Relaxed structures: CoAl4

A uniaxial stress strained CoAl4 along [001]. Positive strain is tensile. The atoms and the rest of the lattice relaxed, so that the only stress is the imposed one.

CoAl4 (I4/m), -0.8% uniaxial strain along [001], relaxed in PBEsol (VASP):
{"group": "I4/m", "cell": {"a": 6.084, "c": 3.741}, "sites": [["Al", "8h", 0.1044, 0.2943, 0], ["Co", "2b", 0, 0, 0.5]]}

CoAl4 (I4/m), +0.8% uniaxial strain along [001], relaxed in PBEsol (VASP):
{"group": "I4/m", "cell": {"a": 6.055, "c": 3.801}, "sites": [["Al", "8h", 0.1063, 0.2954, 0], ["Co", "2b", 0, 0, 0.5]]}

CoAl4 (I4/m), +1.6% uniaxial strain along [001], relaxed in PBEsol (VASP):
{"group": "I4/m", "cell": {"a": 6.041, "c": 3.831}, "sites": [["Al", "8h", 0.1073, 0.296, 0], ["Co", "2b", 0, 0, 0.5]]}

CoAl4 (I4/m), +1.6% uniaxial strain along [001], other dimensions held, relaxed in PBEsol (VASP):
{"group": "I4/m", "cell": {"a": 6.069, "c": 3.831}, "sites": [["Al", "8h", 0.1069, 0.2957, 0], ["Co", "2b", 0, 0, 0.5]]}
